Relaxed structures from a DFT study of H on P's site in GaP (F-43m)

They can include metastable forms and reference structures, such as a clean host or a free molecule. Learned potentials proposed many of the starting structures, and made any amorphous part.

A periodic cell (Ga27HP26, charge +2), relaxed in DD-RSH-CAM:
54
Lattice="-8.178 0 8.178 0 8.178 8.178 -8.178 8.178 0" pbc="T T T"
Ga -2.721 2.72 0.012
Ga -2.671 5.39 2.736
Ga -10.891 8.174 2.723
Ga -5.168 7.9 2.966
P -9.468 9.516 4.03
P -4.069 4.048 4.077
P -6.826 6.767 4.088
Ga -5.409 5.413 5.448
Ga -2.7 8.139 5.442
Ga -10.843 10.882 5.408
Ga -8.17 13.569 5.413
Ga -8.159 8.176 5.452
Ga -5.452 10.896 5.459
P -6.839 4.069 6.792
P -9.516 6.797 6.793
P -4.065 6.788 6.808
P -12.233 9.481 6.797
P -6.779 9.506 6.803
P -9.512 12.227 6.812
Ga -0.22 7.909 7.916
Ga -5.244 2.904 7.984
Ga -8.172 5.453 8.18
Ga -10.844 8.158 8.176
Ga -5.428 8.151 8.17
Ga -8.144 10.859 8.155
Ga -10.882 13.593 8.151
Ga -5.436 13.556 8.177
P -9.495 4.049 9.527
P -12.218 6.756 9.496
P -6.783 6.785 9.523
P -9.492 9.504 9.528
P -4.059 9.507 9.52
P -6.782 12.204 9.525
P -12.228 12.245 9.581
P -9.52 14.945 9.571
H -15.249 9.983 9.798
Ga -16.254 10.851 10.814
Ga -8.142 8.135 10.884
Ga -10.831 10.859 10.879
Ga -5.412 10.859 10.886
Ga -13.618 13.632 10.911
Ga -8.128 13.552 10.873
P -6.786 9.505 12.234
P -14.964 12.228 12.233
P -9.512 6.792 12.256
P -12.228 9.562 12.271
P -9.517 12.247 12.258
P -12.233 14.974 12.259
Ga -5.436 8.159 13.586
Ga -8.138 10.861 13.572
Ga -10.88 13.614 13.619
P -9.531 9.564 14.968
P -12.235 12.245 14.973
P -14.932 14.936 14.964

A periodic cell (Ga27HP26, charge +1, net moment 1 μB), relaxed in DD-RSH-CAM:
54
Lattice="-8.178 0 8.178 0 8.178 8.178 -8.178 8.178 0" pbc="T T T"
Ga -5.453 2.739 2.723
Ga -8.162 5.46 2.738
Ga -2.739 5.477 2.741
Ga -0.157 2.891 2.855
P -4.084 4.086 4.094
P -6.802 6.831 4.083
P -9.531 9.509 4.092
Ga -5.438 5.478 5.438
Ga -2.732 8.171 5.445
Ga -10.902 5.456 5.45
Ga -8.143 8.171 5.473
Ga -10.895 10.921 5.463
Ga -5.431 10.881 5.462
P -6.854 4.111 6.79
P -9.546 6.826 6.81
P -4.085 6.817 6.831
P -12.265 9.51 6.824
P -6.81 9.552 6.826
P -9.529 12.275 6.829
Ga -5.34 2.877 8.027
Ga -8.186 0.059 8.16
Ga -13.617 5.457 8.194
Ga -8.172 5.491 8.181
Ga -10.883 8.172 8.211
Ga -5.448 8.189 8.18
Ga -8.166 10.915 8.19
Ga -2.749 10.899 8.16
Ga -10.877 13.659 8.186
P -9.561 4.11 9.5
P -6.814 6.833 9.542
P -9.53 9.552 9.545
P -4.093 9.554 9.54
P -6.811 12.281 9.546
P -12.271 6.83 9.553
P -12.266 12.263 9.57
P -9.498 15.034 9.558
H -14.634 9.121 9.898
Ga -5.459 5.482 10.896
Ga -13.658 8.22 10.876
Ga -8.176 8.19 10.906
Ga -2.744 8.185 10.886
Ga -10.897 10.882 10.923
P -9.523 6.817 12.27
P -12.271 9.525 12.263
P -6.815 9.555 12.26
P -14.96 12.268 12.275
P -9.547 12.28 12.258
P -12.263 15 12.269
Ga -5.469 8.185 13.609
Ga -8.195 10.9 13.605
Ga -16.348 13.659 13.659
P -9.556 9.557 14.977
P -12.271 12.282 14.986
P -14.972 15.029 15.032

A periodic cell (Ga27HP26), relaxed in DD-RSH-CAM:
54
Lattice="-8.178 0 8.178 0 8.178 8.178 -8.178 8.178 0" pbc="T T T"
Ga -0.11 2.812 2.748
Ga -8.174 5.517 2.698
Ga -2.731 5.467 2.736
Ga -5.38 8.191 2.844
P -4.082 4.082 4.087
P -6.785 6.798 4.119
P -9.535 9.509 4.074
Ga -2.734 2.739 5.473
Ga -5.428 5.441 5.471
Ga -2.672 8.148 5.502
Ga -8.15 8.167 5.458
Ga -5.43 10.883 5.459
P -6.858 4.097 6.779
P -9.571 6.835 6.793
P -4.072 6.801 6.843
P -12.317 9.522 6.823
P -6.812 9.545 6.822
P -9.53 12.268 6.828
Ga -8.189 5.481 8.142
Ga -7.962 0.389 8.242
Ga -5.697 2.586 8.151
Ga -13.642 5.503 8.178
Ga -10.92 8.184 8.188
Ga -5.449 8.177 8.178
Ga -8.169 10.91 8.191
Ga -10.879 13.637 8.213
P -9.569 4.111 9.488
P -6.826 6.814 9.528
P -9.549 9.547 9.538
P -4.093 9.559 9.527
P -12.368 12.16 9.479
P -6.814 12.296 9.536
P -9.431 15.124 9.475
P -12.27 6.834 9.568
H -14.432 9.233 10.231
Ga -5.457 5.42 10.855
Ga -8.179 8.187 10.895
Ga -2.72 8.167 10.85
Ga -10.94 10.9 10.891
Ga -5.461 10.918 10.891
P -9.566 12.31 12.197
P -12.273 14.98 12.207
P -9.516 6.805 12.269
P -6.823 9.558 12.253
P -14.977 12.237 12.252
P -12.182 9.527 12.351
Ga -5.454 8.161 13.584
Ga -8.227 10.94 13.569
Ga -10.916 13.641 13.596
Ga -16.338 13.655 13.663
P -9.534 9.576 14.973
P -12.293 12.312 14.979
P -15 15.081 15.028
Ga -10.935 10.913 16.305

A periodic cell (Ga27HP26, charge -1, net moment 1 μB), relaxed in DD-RSH-CAM:
54
Lattice="-8.178 0 8.178 0 8.178 8.178 -8.178 8.178 0" pbc="T T T"
Ga -5.568 8.165 2.612
Ga -5.446 2.734 2.728
Ga -10.844 8.229 2.726
P -9.392 9.644 3.942
P -4.079 4.091 4.095
P -6.818 6.793 4.098
Ga -8.177 8.225 5.393
Ga -8.182 2.739 5.501
Ga -10.9 5.478 5.451
Ga -5.443 5.459 5.467
Ga -13.625 8.227 5.508
Ga -10.903 10.887 5.452
P -6.829 4.133 6.847
P -4.08 6.843 6.808
P -9.571 6.91 6.782
P -6.809 9.565 6.792
P -9.545 12.269 6.808
P -12.412 9.644 6.961
Ga -8.213 5.539 8.14
Ga -10.849 2.738 8.171
Ga -2.74 5.459 8.17
Ga -10.96 8.227 8.175
Ga -5.445 8.212 8.171
Ga -8.178 10.911 8.174
Ga -16.232 8.171 8.291
Ga -5.796 2.761 8.51
P -9.503 4.13 9.525
P -12.256 6.797 9.535
P -6.812 6.857 9.54
P -9.559 9.566 9.543
P -4.066 9.566 9.535
P -6.812 12.271 9.54
P -9.544 14.977 9.548
H -14.981 8.425 9.55
P -12.302 12.307 9.556
Ga -7.841 2.763 10.57
Ga -10.886 5.458 10.909
Ga -5.411 5.542 10.94
Ga -8.181 8.212 10.908
Ga -10.952 10.916 10.907
Ga -8.194 13.615 10.923
P -12.328 9.5 12.203
P -14.972 12.312 12.232
P -9.545 6.843 12.272
P -6.816 9.566 12.287
P -9.558 12.249 12.285
P -12.229 15.089 12.3
Ga -8.182 5.46 13.613
Ga -10.903 8.238 13.626
Ga -13.622 10.917 13.58
P -12.243 12.249 14.973
P -14.981 14.974 14.984
P -9.475 9.496 15.053
Ga -13.606 13.615 16.337

A periodic cell (Ga27HP26, charge -2), relaxed in DD-RSH-CAM:
54
Lattice="-8.178 0 8.178 0 8.178 8.178 -8.178 8.178 0" pbc="T T T"
Ga -5.439 2.743 2.723
Ga -8.19 5.47 2.746
Ga -10.833 8.211 2.728
P -9.381 9.619 3.939
P -4.067 4.113 4.07
P -6.824 6.841 4.085
Ga -2.724 2.689 5.407
Ga -5.446 5.5 5.41
Ga -8.208 8.199 5.423
Ga -8.164 2.763 5.483
Ga -10.894 5.483 5.488
Ga -13.63 8.207 5.495
P -6.821 4.186 6.797
P -4.069 6.831 6.806
P -6.806 9.559 6.801
P -9.557 12.245 6.787
P -9.58 6.898 6.854
P -12.412 9.64 6.934
Ga -10.788 2.776 8.245
Ga -2.768 5.41 8.173
Ga -13.601 5.505 8.207
Ga -8.227 5.485 8.191
Ga -16.283 8.116 8.181
Ga -11.01 8.222 8.216
Ga -5.434 8.206 8.174
Ga -8.179 10.91 8.175
Ga -5.853 2.76 8.416
H -15.182 8.508 9.32
P -6.799 6.843 9.547
P -4.051 9.565 9.541
P -12.33 12.245 9.538
P -6.816 12.283 9.542
P -9.571 14.953 9.51
P -12.382 6.936 9.633
P -9.565 9.567 9.551
P -9.395 4.052 9.654
Ga -15.7 10.69 10.551
Ga -10.909 5.486 10.831
Ga -8.185 8.197 10.907
Ga -13.952 8.508 10.856
Ga -10.955 10.91 10.942
Ga -13.58 13.682 10.94
P -14.928 12.246 12.228
P -9.552 6.819 12.262
P -12.257 9.507 12.309
P -6.813 9.563 12.275
P -9.557 12.273 12.284
P -12.224 15.066 12.297
Ga -8.179 5.392 13.549
Ga -13.559 10.937 13.648
Ga -10.85 8.232 13.664
P -15.002 14.916 14.92
P -9.456 9.537 15.057
P -12.214 12.281 15.061

A periodic cell (Ga27HP26, charge -3, net moment 1 μB), relaxed in DD-RSH-CAM:
54
Lattice="-8.178 0 8.178 0 8.178 8.178 -8.178 8.178 0" pbc="T T T"
Ga -8.215 5.466 2.77
P -9.513 9.485 4.031
P -4.093 4.108 4.066
P -6.814 6.79 4.116
Ga -2.655 2.732 5.357
Ga -5.501 5.419 5.467
Ga -8.227 8.092 5.454
P -12.191 9.544 6.72
P -4.091 6.806 6.788
P -6.848 9.52 6.784
P -9.517 12.3 6.772
P -6.805 4.005 6.866
P -9.567 6.746 6.869
Ga -10.874 2.718 8.167
Ga -8.216 5.341 8.232
Ga -13.647 5.524 8.166
Ga -2.659 5.525 8.179
Ga -10.964 8.135 8.196
Ga -5.47 8.164 8.156
Ga -13.519 10.864 8.168
Ga -8.189 10.909 8.161
Ga -16.145 8.569 8.567
H -13.884 9.79 9.292
P -6.829 6.781 9.531
P -9.559 9.531 9.528
P -4.103 9.519 9.542
P -12.204 12.313 9.509
P -6.839 12.289 9.538
P -9.491 15.055 9.542
P -9.505 3.97 9.634
P -12.394 6.914 9.605
Ga -16.112 10.399 10.596
Ga -14.08 8.493 10.71
Ga -10.936 5.479 10.811
Ga -8.204 8.151 10.902
Ga -10.959 10.868 10.927
Ga -5.47 10.907 10.895
Ga -13.668 13.547 10.903
Ga -10.934 16.293 10.923
P -15.085 12.142 12.149
P -12.358 9.467 12.198
P -9.572 6.793 12.262
P -6.829 9.525 12.267
P -9.557 12.216 12.287
P -12.32 14.933 12.278
Ga -10.93 8.237 13.591
Ga -13.649 10.896 13.556
Ga -16.271 13.657 13.595
Ga -8.223 10.838 13.691
Ga -10.939 13.577 13.654
Ga -13.658 16.323 13.66
P -9.537 9.442 15.049
P -12.325 12.23 15.015
P -15.072 15.102 15.08

A periodic cell (Ga27HP26, charge -4), relaxed in DD-RSH-CAM:
54
Lattice="-8.178 0 8.178 0 8.178 8.178 -8.178 8.178 0" pbc="T T T"
Ga -5.456 2.741 2.732
Ga -10.896 8.133 2.765
P -9.467 9.552 4.003
P -4.083 4.131 4.077
P -6.833 6.825 4.077
Ga -2.635 2.736 5.353
Ga -5.506 5.472 5.443
Ga -8.225 8.134 5.434
Ga -13.636 8.14 5.5
P -12.175 9.572 6.72
P -6.809 4.047 6.839
P -9.552 6.766 6.848
P -4.087 6.818 6.798
P -6.835 9.534 6.797
P -9.534 12.31 6.803
Ga -10.817 2.714 8.19
Ga -8.217 5.362 8.232
Ga -13.614 5.522 8.165
Ga -10.956 8.137 8.185
Ga -5.457 8.175 8.174
Ga -13.603 10.83 8.151
Ga -8.19 10.917 8.173
Ga -10.91 13.65 8.216
Ga -16.047 8.499 8.672
H -14.16 9.481 8.837
P -6.822 6.79 9.547
P -9.559 9.53 9.539
P -12.291 12.234 9.536
P -6.825 12.293 9.543
P -9.544 15 9.549
P -12.36 6.912 9.604
P -4.083 9.533 9.557
P -9.488 4.009 9.659
Ga -14.152 8.511 10.582
Ga -15.993 10.502 10.556
Ga -10.919 5.502 10.811
Ga -8.2 8.159 10.924
Ga -13.681 13.551 10.945
Ga -10.99 10.832 10.951
Ga -8.233 13.632 10.951
P -12.403 9.415 12.18
P -15.102 12.206 12.225
P -9.576 6.819 12.293
P -6.814 9.53 12.284
P -9.564 12.186 12.293
P -12.293 14.945 12.283
Ga -13.638 10.898 13.543
Ga -10.914 8.297 13.623
Ga -16.275 13.689 13.642
Ga -8.226 10.827 13.718
Ga -10.932 13.565 13.663
P -12.298 12.2 15.031
P -9.465 9.406 15.121
P -15.051 15.09 15.082

A periodic cell (Ga27HP26, charge +1, net moment 1 μB), relaxed in HSE06:
54
Lattice="-8.178 0 8.178 0 8.178 8.178 -8.178 8.178 0" pbc="T T T"
Ga -2.702 5.398 2.733
Ga -8.095 10.843 2.763
Ga -5.267 7.975 2.961
P -4.106 4.066 4.082
P -6.887 6.79 4.093
P -9.544 9.518 4.083
Ga -2.721 2.724 5.437
Ga -5.452 5.446 5.44
Ga -0.024 5.448 5.461
Ga -8.211 8.182 5.485
Ga -2.733 8.157 5.458
Ga -5.481 10.92 5.481
P -6.876 4.086 6.773
P -9.557 6.785 6.824
P -4.11 6.805 6.814
P -12.274 9.479 6.793
P -6.826 9.529 6.823
P -9.56 12.258 6.821
Ga -5.315 2.878 7.963
Ga -8.15 0.051 8.133
Ga -8.201 5.436 8.204
Ga -2.726 5.464 8.173
Ga -10.893 8.165 8.191
Ga -5.465 8.171 8.184
Ga -8.194 10.894 8.172
Ga -2.725 10.887 8.18
Ga -5.488 13.606 8.157
P -12.277 6.782 9.52
P -6.828 6.801 9.537
P -9.545 9.525 9.541
P -4.094 9.528 9.536
P -6.829 12.246 9.532
P -9.525 15.023 9.511
P -9.5 4.014 9.561
P -12.3 12.246 9.55
H -15.202 9.871 10.204
Ga -5.485 5.45 10.914
Ga -8.191 8.154 10.901
Ga -2.731 8.167 10.888
Ga -10.902 10.889 10.883
Ga -5.464 10.884 10.888
Ga -8.214 13.611 10.852
P -6.83 9.525 12.247
P -9.563 12.269 12.248
P -12.269 14.979 12.247
P -9.56 6.799 12.265
P -12.269 9.577 12.291
P -15.002 12.276 12.292
Ga -5.485 8.142 13.589
Ga -8.218 10.87 13.583
Ga -10.927 13.62 13.624
P -9.565 9.538 14.968
P -12.264 12.257 15.006
P -15.002 14.983 14.981

A periodic cell (Ga27HP26, charge +2), relaxed in r2SCAN:
54
Lattice="-8.178 0 8.178 0 8.178 8.178 -8.178 8.178 0" pbc="T T T"
Ga -2.72 2.714 0.005
Ga -2.668 5.393 2.728
Ga -10.894 8.175 2.719
Ga -5.158 7.89 2.978
P -9.48 9.508 4.043
P -4.056 4.046 4.069
P -6.819 6.76 4.093
Ga -5.393 5.41 5.442
Ga -2.696 8.125 5.44
Ga -10.845 10.888 5.412
Ga -8.169 13.571 5.407
Ga -8.16 8.172 5.454
Ga -5.446 10.893 5.458
P -6.828 4.075 6.784
P -9.514 6.788 6.793
P -4.066 6.787 6.81
P -12.227 9.476 6.797
P -6.784 9.511 6.801
P -9.5 12.222 6.803
Ga -0.229 7.898 7.906
Ga -5.223 2.922 7.963
Ga -10.873 13.592 8.136
Ga -8.168 5.451 8.178
Ga -10.842 8.15 8.175
Ga -5.431 8.157 8.168
Ga -8.145 10.861 8.163
Ga -5.434 13.558 8.175
P -9.499 4.048 9.52
P -12.22 6.755 9.498
P -6.784 6.788 9.523
P -9.498 9.501 9.531
P -4.063 9.511 9.522
P -6.779 12.206 9.528
P -12.221 12.255 9.569
P -9.525 14.941 9.565
H -15.303 10.025 9.855
Ga -16.28 10.868 10.842
Ga -8.141 8.14 10.887
Ga -10.836 10.865 10.878
Ga -5.415 10.86 10.893
Ga -13.62 13.63 10.905
Ga -8.129 13.556 10.873
P -9.509 6.785 12.249
P -6.786 9.504 12.245
P -14.958 12.227 12.239
P -12.219 9.553 12.275
P -9.518 12.248 12.255
P -12.234 14.97 12.251
Ga -8.141 10.869 13.574
Ga -10.883 13.614 13.617
Ga -13.608 16.331 13.588
P -9.531 9.554 14.96
P -12.234 12.241 14.974
P -14.934 14.933 14.962

A periodic cell (Ga27HP26, charge +1, net moment 1 μB), relaxed in DD-RSH-CAM:
54
Lattice="-8.178 0 8.178 0 8.178 8.178 -8.178 8.178 0" pbc="T T T"
Ga -2.7 5.394 2.74
Ga -8.07 10.823 2.769
Ga -5.299 8.007 2.949
P -4.109 4.064 4.085
P -6.892 6.79 4.096
P -9.54 9.513 4.085
Ga -2.725 2.724 5.441
Ga -5.452 5.446 5.443
Ga -0.028 5.447 5.465
Ga -2.735 8.15 5.457
Ga -8.212 8.176 5.494
Ga -5.473 10.919 5.492
P -6.893 4.088 6.764
P -9.566 6.78 6.827
P -4.115 6.807 6.818
P -12.28 9.468 6.79
P -6.828 9.53 6.827
P -9.563 12.257 6.824
Ga -5.344 2.861 7.967
Ga -8.111 0.095 8.137
Ga -8.21 5.434 8.207
Ga -2.727 5.469 8.172
Ga -10.902 8.16 8.197
Ga -5.465 8.173 8.188
Ga -8.195 10.895 8.175
Ga -2.715 10.888 8.18
Ga -5.483 13.61 8.158
P -12.285 6.787 9.533
P -6.832 6.8 9.536
P -9.552 9.528 9.539
P -4.09 9.531 9.534
P -12.307 12.244 9.547
P -6.829 12.252 9.531
P -9.512 15.039 9.497
P -9.491 4.004 9.574
H -15.135 9.84 10.219
Ga -8.218 13.619 10.844
Ga -5.486 5.446 10.911
Ga -8.195 8.155 10.897
Ga -2.722 8.165 10.879
Ga -10.912 10.888 10.88
Ga -5.464 10.885 10.884
P -6.834 9.528 12.24
P -9.57 12.275 12.235
P -12.267 14.98 12.236
P -9.556 6.798 12.266
P -12.271 9.577 12.294
P -14.994 12.272 12.299
Ga -5.487 8.135 13.577
Ga -8.231 10.873 13.568
Ga -10.93 13.62 13.618
P -9.567 9.537 14.959
P -12.255 12.26 15.012
P -14.999 14.985 14.98

A periodic cell (Ga27HP26, charge +1, atomic moments summing to 0.5 μB), relaxed in r2SCAN:
54
Lattice="-8.178 0 8.178 0 8.178 8.178 -8.178 8.178 0" pbc="T T T"
Ga -2.747 5.456 2.74
Ga -0.154 2.889 2.923
P -4.095 4.076 4.1
P -6.826 6.821 4.082
P -9.545 9.485 4.112
Ga -5.455 5.463 5.44
Ga -2.724 2.735 5.456
Ga -10.905 5.444 5.467
Ga -8.157 8.157 5.49
Ga -2.731 8.157 5.468
Ga -5.428 10.876 5.497
Ga -8.19 13.636 5.482
P -6.852 4.073 6.816
P -9.541 6.801 6.836
P -4.096 6.791 6.828
P -12.26 9.491 6.826
P -6.815 9.53 6.843
P -9.547 12.254 6.831
Ga -5.254 2.915 8.008
Ga -8.164 0.039 8.196
Ga -8.169 5.464 8.202
Ga -10.883 8.162 8.218
Ga -5.448 8.166 8.19
Ga -8.179 10.902 8.194
Ga -2.743 10.868 8.172
Ga -10.886 13.645 8.185
Ga -5.46 13.623 8.19
H -15.412 9.156 9.117
P -9.547 4.07 9.521
P -12.29 6.824 9.548
P -9.522 14.997 9.55
P -6.814 6.816 9.561
P -9.532 9.534 9.56
P -4.101 9.531 9.557
P -12.247 12.26 9.602
P -6.821 12.262 9.555
Ga -5.455 5.474 10.921
Ga -13.626 8.216 10.929
Ga -8.186 8.168 10.924
Ga -2.741 8.158 10.891
Ga -10.881 10.874 10.944
Ga -5.462 10.901 10.911
Ga -8.184 13.624 10.911
P -9.548 6.792 12.279
P -12.253 9.534 12.301
P -6.818 9.531 12.273
P -14.946 12.264 12.31
P -9.538 12.264 12.288
P -12.264 14.99 12.288
Ga -5.482 8.158 13.63
Ga -8.204 10.863 13.631
P -9.554 9.512 15.001
P -12.261 12.267 15.016
P -15.001 14.989 15.02

A periodic cell (Ga27HP26, charge -1, atomic moments summing to 0.5 μB), relaxed in r2SCAN:
54
Lattice="-8.178 0 8.178 0 8.178 8.178 -8.178 8.178 0" pbc="T T T"
Ga -5.575 8.274 2.749
P -4.088 4.089 4.071
P -6.826 6.798 4.107
P -9.542 9.526 4.093
Ga -5.451 5.448 5.446
Ga -2.742 2.731 5.454
Ga -8.192 8.155 5.467
P -6.855 4.073 6.756
P -9.562 6.789 6.819
P -4.082 6.807 6.811
P -12.311 9.497 6.776
P -6.818 9.533 6.816
P -9.552 12.271 6.818
Ga -5.814 2.428 8.095
Ga -13.625 5.491 8.147
Ga -7.816 0.347 8.163
Ga -10.857 2.722 8.152
Ga -8.191 5.414 8.162
Ga -10.937 8.166 8.165
Ga -5.449 8.173 8.174
Ga -8.182 10.906 8.174
Ga -10.907 13.636 8.201
P -12.421 12.113 9.433
P -6.826 6.796 9.518
P -9.559 9.532 9.519
P -4.074 9.548 9.517
P -6.811 12.288 9.514
P -9.412 15.126 9.451
P -9.484 4.028 9.569
P -12.314 6.861 9.556
H -14.889 9.573 10.659
Ga -5.458 5.39 10.847
Ga -2.678 8.174 10.846
Ga -10.91 5.452 10.862
Ga -8.189 8.17 10.882
Ga -16.221 10.817 10.936
Ga -10.977 10.896 10.856
Ga -5.453 10.912 10.875
Ga -8.19 13.681 10.856
P -6.814 9.537 12.229
P -9.58 12.279 12.173
P -12.234 14.946 12.163
P -9.552 6.806 12.25
P -12.268 9.527 12.289
P -14.982 12.288 12.303
Ga -5.418 8.123 13.53
Ga -8.23 10.927 13.548
Ga -8.183 5.477 13.638
Ga -10.888 8.186 13.632
Ga -13.616 10.908 13.641
Ga -10.907 13.619 13.597
P -14.97 15.023 14.942
P -9.503 9.538 14.964
P -12.248 12.269 15
